Tetragonal Nb2RhCo from first principles

The starting structure is a calculated one from the Alexandria database (agm001149796).

Method
The geometry is from r2SCAN (our DFT code, 500 eV cutoff) under symmetry constraints. Single-point runs followed with the hybrid HSE06 (our DFT code). Values from PBEsol (our DFT code) and the machine-learned potential PET-OMat-S follow a separate relaxation.

Computing times, on virtual CPUs of a shared AMD EPYC server
Method | k-points | One run
r2SCAN (our DFT code) | 13×13×5 | 26 s on 1 CPU
r2SCAN (VASP) | 13×13×5 | not given
PBEsol (our DFT code) | 13×13×5 | 19 s on 1 CPU
OFR2 (VASP) | 13×13×5 | not given
r2SCAN+rVV10 (our DFT code) | 13×13×5 | 36 s on 1 CPU
r2SCAN-L (VASP) | 13×13×5 | not given
HSE06 (our DFT code) | 12×12×5 | 39 s on 4 CPUs
PET-OMat-S | n/a | under 1 s on 1 CPU
One run is the wall time to compute the 4-atom cell from scratch, at fixed geometry with those k-points, plus any analysis of its bands, orbitals and charges, which differs between methods.

The properties listed below are for a state with no moment on Co. HSE06 tends to make a metal's bands too wide and its moments too large, so a GGA is often nearer to measurement. The density of states is a broadened average over interpolated bands, and can be 20% or more from the value at the Fermi level itself.

Properties
Property | r2SCAN | HSE06 | PBEsol | PET-OMat-S
Formation energy (eV/atom) | −0.190 | n/a | −0.251 | −0.216
Volume per atom (Å³) | 14.74 | n/a | 14.46 | 15.12
Bulk modulus (GPa) | n/a | n/a | 235 | 198
Density of states at E_F (states/eV per atom) | 0.89 | 0.73 | 0.92 | n/a
Shear modulus (GPa) | n/a | n/a | 71 | 50
Debye temperature from elasticity (K) | n/a | n/a | 367 | 311
Highest phonon at Γ (cm⁻¹) | n/a | n/a | 231 | 207

It has no band gap in r2SCAN, and the states at the Fermi level are mainly Nb d and Co d. It has none in HSE06 either.

Stability
At 0 K, PBEsol finds no imaginary vibration at the zone centre, though PET-OMat-S finds it unstable, with imaginary vibration in a supercell of 64 atoms (down to 49i cm⁻¹).

Structure
{"space_group": "P4/mmm (No. 123)", "abc_angstrom": [2.81, 2.81, 7.468], "angles": [90, 90, 90], "sites": [["Co", "1c", 0.5, 0.5, 0], ["Nb", "2g", 0, 0, 0.237], ["Rh", "1d", 0.5, 0.5, 0.5]]}